Crystal record: MoRuN2 (Pnnm)

This crystal was built from MoRuN2 (Cmc21; itself made from MoN by substitution) by rearranging the Mo and Ru atoms into a pattern of space group Pnnm.

The geometry is from PBE (Quantum ESPRESSO, 40 Ry cutoff) under symmetry constraints. Values from the machine-learned potential PET-MAD-S 1.6 follow a separate relaxation.

Computing times, on virtual CPUs of a shared server
Method | k-points | One run
PBE (Quantum ESPRESSO) | 7×6×12 | 69 s on 4 CPUs
PET-MAD-S 1.6 | n/a | under 1 s on 1 CPU
One run is the wall time to compute the 8-atom cell from scratch, at fixed geometry with those k-points, plus any analysis of its bands, orbitals and charges, which differs between methods.

The density of states is a broadened average over interpolated bands, and can be 20% or more from the value at the Fermi level itself.

Property | PBE | PET-MAD-S 1.6
Formation energy (eV/atom) | 0.098 | −0.001
Volume per atom (Å³) | 9.92 | 9.86
Bulk modulus (GPa) | n/a | 291
Density of states at E_F (states/eV per atom) | 0.78 | n/a

It has no band gap in PBE, and the states at the Fermi level are mainly Ru d and Mo d.

At 0 K, PET-MAD-S 1.6 finds it unstable, with imaginary vibration at the zone centre (down to 157i cm⁻¹). In PBE it is unstable against its elements.

The crystal is orthorhombic (Pnnm). Its primitive cell in extended XYZ format, in Å:
8
Lattice="-0.0004 4.9251 0 0 0 5.6263 2.8649 0.0003 0" pbc="T T T"
N 2.853 1.63 4.27
N 1.42 0.825 1.457
N 1.42 4.093 4.261
N 2.853 3.288 1.448
Mo 2.853 4.922 2.859
Mo 1.42 2.459 0.046
Ru 1.42 2.459 2.859
Ru 2.853 4.922 0.046